Relaxed structures: SnSi4C2Ge3

In SnSi4C2Ge3, one Ge atom in 9 (site 3 of 3) was replaced by P, Sb or Bi. All runs used one cell of 30 atoms, in which the atoms and the lattice relaxed.

SnSi4C2Ge3 (Cm), relaxed in r2SCAN:
{"group": "Cm", "cell": {"a": 12.219, "b": 3.66, "c": 9.004, "beta": 119.49}, "sites": [["C", "2a", 0.0962, 0.5, 0.6509], ["C", "2a", 0.4899, 0.5, 0.2424], ["Ge", "2a", 0.195, 0, 0.0412], ["Ge", "2a", 0.3168, 0.5, 0.4532], ["Ge", "2a", 0.395, 0, 0.8562], ["Si", "2a", 0.1742, 0, 0.7631], ["Si", "2a", 0.3206, 0.5, 0.1936], ["Si", "2a", 0.4304, 0, 0.6181], ["Si", "2a", 0.4963, 0.5, 0.0363], ["Sn", "2a", 0.0855, 0.5, 0.3951]]}

P substituting for Ge (site 3 of 3) in SnSi4C2Ge3 (Cm), 1 in 9, relaxed in r2SCAN:
30
Lattice="6.0703 -5.523 -0.0011 6.0703 5.523 -0.0011 -4.4161 0 7.7656" pbc="T T T"
P 6.723 -3.682 1.094
Ge 6.729 -0.003 1.129
Ge 6.729 3.685 1.129
Si 2.929 -1.833 1.878
Si 9 -0.008 1.877
Si 2.898 1.841 1.87
C 3.389 -3.682 2.673
C 3.313 0.014 2.695
C 3.313 3.668 2.695
Si 5.253 -3.682 2.939
Si 5.195 0.022 2.947
Si 5.195 3.66 2.947
Ge 5.874 -1.823 4.201
Ge -0.196 -0.018 4.202
Ge 5.881 1.841 4.232
Sn 2.381 -3.682 4.68
Sn 2.351 -0.01 4.71
Sn 2.351 3.692 4.71
C 2.857 -1.864 5.906
C -3.214 0.023 5.907
C 2.836 1.841 5.873
Si 4.711 -1.849 6.254
Si -1.359 0.008 6.255
Si 4.685 1.841 6.259
Si 1.866 -1.859 7.509
Ge -0.54 -1.85 7.454
Si -4.204 0.018 7.51
Ge 5.53 0.009 7.453
Ge -0.542 1.841 7.453
Si 1.86 1.841 7.488

P substituting for Ge (site 3 of 3) in SnSi4C2Ge3 (Cm), 1 in 9, relaxed in PBEsol:
30
Lattice="6.0592 -5.5038 -0.0015 6.0592 5.5038 -0.0015 -4.4085 0 7.7494" pbc="T T T"
P 6.716 -3.669 1.087
Ge 6.723 -0.002 1.125
Ge 6.723 3.671 1.125
Si 2.929 -1.826 1.89
Si 8.988 -0.009 1.889
Si 2.892 1.835 1.879
C 3.377 -3.669 2.666
C 3.294 0.016 2.691
C 3.294 3.653 2.691
Si 5.244 -3.669 2.919
Si 5.177 0.028 2.931
Si 5.177 3.642 2.931
Ge 5.864 -1.814 4.188
Ge -0.195 -0.02 4.19
Ge 5.875 1.835 4.228
Sn 2.385 -3.669 4.668
Sn 2.348 -0.013 4.701
Sn 2.348 3.682 4.701
C 2.826 1.835 5.847
C 2.85 -1.858 5.883
C -3.209 0.023 5.884
Si 4.7 -1.843 6.242
Si -1.359 0.008 6.244
Si 4.669 1.835 6.251
Ge -0.538 -1.843 7.45
Ge 5.521 0.008 7.448
Ge -0.54 1.835 7.448
Si 1.865 -1.854 7.487
Si -4.194 0.02 7.488
Si 1.858 1.835 7.462

Sb substituting for Ge (site 3 of 3) in SnSi4C2Ge3 (Cm), 1 in 9, relaxed in r2SCAN:
30
Lattice="6.1229 -5.5829 -0.0104 6.1229 5.5829 -0.0104 -4.4663 0 7.8375" pbc="T T T"
Sb 6.785 -3.722 1.13
Ge 6.789 0.021 1.11
Ge 6.789 3.701 1.11
Si 2.955 -1.869 1.895
Si 9.077 0.008 1.885
Si 3.119 1.861 1.921
C 3.349 -3.722 2.733
C 3.403 -0.016 2.717
C 3.403 3.738 2.717
Si 5.28 -0.01 2.975
Si 5.28 3.732 2.975
Si 5.18 -3.722 3.124
Ge 5.904 1.861 4.245
Ge 5.923 -1.839 4.289
Ge -0.2 -0.022 4.3
Sn 2.342 -3.722 4.732
Sn 2.39 0.016 4.707
Sn 2.39 3.706 4.707
C 2.855 -1.849 5.896
C -3.268 -0.012 5.906
C 2.87 1.861 5.913
Si 4.702 -1.854 6.318
Si -1.421 -0.007 6.329
Si 4.722 1.861 6.293
Ge -0.59 -1.865 7.515
Si 1.819 -1.746 7.466
Ge 5.533 0.004 7.505
Ge -0.549 1.861 7.49
Si 1.871 1.861 7.528
Si 1.819 5.468 7.466

Sb substituting for Ge (site 3 of 3) in SnSi4C2Ge3 (Cm), 1 in 9, relaxed in PBEsol:
30
Lattice="6.1106 -5.5611 -0.0107 6.1106 5.5611 -0.0107 -4.4577 0 7.8194" pbc="T T T"
Sb 6.776 -3.707 1.124
Ge 6.785 0.022 1.104
Ge 6.785 3.685 1.104
Si 2.954 -1.864 1.908
Si 9.064 0.01 1.898
Si 3.118 1.854 1.93
C 3.335 -3.707 2.727
C 3.387 -0.019 2.709
C 3.387 3.727 2.709
Si 5.264 -0.011 2.957
Si 5.264 3.718 2.957
Si 5.167 -3.707 3.117
Ge 5.892 1.854 4.232
Ge 5.915 -1.827 4.284
Ge -0.196 -0.026 4.295
Sn 2.339 -3.707 4.721
Sn 2.39 0.015 4.695
Sn 2.39 3.692 4.695
C 2.846 -1.844 5.869
C -3.264 -0.01 5.879
C 2.862 1.854 5.886
Si 4.686 -1.846 6.309
Si -1.425 -0.008 6.32
Si 4.708 1.854 6.28
Si 1.815 -1.737 7.439
Si 1.815 5.445 7.439
Ge -0.59 -1.86 7.51
Ge 5.521 0.006 7.499
Ge -0.546 1.854 7.481
Si 1.869 1.854 7.498

Bi substituting for Ge (site 3 of 3) in SnSi4C2Ge3 (Cm), 1 in 9, relaxed in r2SCAN:
30
Lattice="6.139 -5.5932 -0.0114 6.139 5.5932 -0.0114 -4.4792 0 7.8596" pbc="T T T"
Ge 6.806 0.027 1.105
Ge 6.806 3.702 1.105
Bi 6.81 -3.729 1.15
Si 2.96 -1.878 1.9
Si 9.099 0.014 1.888
Si 3.196 1.864 1.931
C 3.428 -0.025 2.724
C 3.428 3.754 2.724
C 3.341 -3.729 2.751
Si 5.304 -0.015 2.983
Si 5.304 3.744 2.983
Si 5.16 -3.729 3.185
Ge 5.937 -1.838 4.317
Ge -0.202 -0.026 4.328
Ge 5.913 1.864 4.252
Sn 2.401 0.022 4.709
Sn 2.401 3.707 4.709
Sn 2.332 -3.729 4.752
C 2.856 -1.845 5.899
C -3.283 -0.02 5.911
C 2.881 1.864 5.926
Si 4.702 -1.851 6.34
Si 4.735 1.864 6.306
Si -1.437 -0.014 6.352
Ge -0.599 -1.869 7.535
Si 1.809 -1.716 7.46
Ge 5.539 0.005 7.524
Ge -0.548 1.864 7.499
Si 1.876 1.864 7.54
Si 1.809 5.445 7.46

Bi substituting for Ge (site 3 of 3) in SnSi4C2Ge3 (Cm), 1 in 9, relaxed in PBEsol:
30
Lattice="6.1268 -5.5702 -0.0109 6.1268 5.5702 -0.0109 -4.4697 0 7.8406" pbc="T T T"
Bi 6.806 -3.713 1.146
Ge 6.803 0.027 1.099
Ge 6.803 3.686 1.099
Si 2.96 -1.873 1.914
Si 9.086 0.016 1.903
Si 3.205 1.857 1.943
C 3.327 -3.713 2.746
C 3.413 -0.031 2.717
C 3.413 3.745 2.717
Si 5.29 -0.019 2.965
Si 5.29 3.732 2.965
Si 5.147 -3.713 3.179
Ge 5.9 1.857 4.239
Ge 5.931 -1.826 4.315
Ge -0.196 -0.03 4.326
Sn 2.329 -3.713 4.74
Sn 2.402 0.021 4.696
Sn 2.402 3.692 4.696
C 2.847 -1.839 5.872
C -3.28 -0.017 5.883
C 2.875 1.857 5.898
Si 4.683 -1.843 6.333
Si -1.444 -0.014 6.343
Si 4.722 1.857 6.292
Si 1.802 -1.706 7.431
Si 1.802 5.42 7.431
Ge -0.6 -1.864 7.531
Ge 5.526 0.007 7.52
Ge -0.544 1.857 7.488
Si 1.874 1.857 7.509
